Computed properties of Sc3InAlGaN6 (Cm)

This crystal was derived from Sc3InAl2N6 (Cm; itself made from ScN by substitution) by replacing 50% of the Al by Ga in an ordered pattern.

Method
PBEsol: plane-wave DFT, gave the structure
PBE0: hybrid DFT, at the PBEsol geometry
MACE-MPA-0: machine-learned potential, relaxed for itself

Computing times, on virtual CPUs of a shared Intel Xeon (Granite Rapids) server
Method | k-points | One run
PBEsol | 8×5×8 | 2.7 min on 1 CPU
r2SCAN | 8×5×8 | 2.7 min on 2 CPUs
PBE0 | 4×3×4 | 5 min on 1 CPU
MACE-MPA-0 | n/a | under 1 s on 1 CPU
One run is the wall time to compute the 12-atom cell from scratch, at fixed geometry with those k-points, plus any analysis of its bands, orbitals and charges, which differs between methods.

Properties
Property | Method and value
Band gap (eV) | PBEsol gives 1.26, PBE0 gives 3.16
Formation energy (eV/atom) | PBEsol gives −1.181, MACE-MPA-0 gives −1.091
Volume per atom (Å³) | PBEsol gives 10.65, MACE-MPA-0 gives 10.94
Bulk modulus (GPa) | PBEsol gives 211, MACE-MPA-0 gives 196

In PBEsol the gap is nearly direct; the valence edge is mainly N p; the conduction edge is mainly Sc d.

Stability
At 0 K, PBEsol finds no imaginary vibration at the zone centre.

Structure
data_Sc3InAlGaN6
_symmetry_space_group_name_H-M 'Cm'
_symmetry_Int_Tables_number 8
_cell_length_a 16.044
_cell_length_b 3.119
_cell_length_c 5.42
_cell_angle_alpha 90
_cell_angle_beta 109.58
_cell_angle_gamma 90
loop_
_atom_site_label
_atom_site_fract_x
_atom_site_fract_y
_atom_site_fract_z
N1 0.0833 0 0.4167
N2 0.5855 0 0.9097
N3 0.7545 0 0.7382
N4 0.9127 0 0.5919
N5 0.246 0 0.28
N6 0.4172 0 0.0651
Ga1 0.6658 0 0.336
Al1 0.332 0 0.6649
Sc1 0.0004 0 0.997
Sc2 0.4993 0 0.4988
Sc3 0.1699 0 0.8321
In1 0.8332 0 0.1696

Sc has 6 N at 2.16 to 2.32 Å; Al has 6 N at 2.08 to 2.15 Å; In has 6 N at 2.22 to 2.30 Å.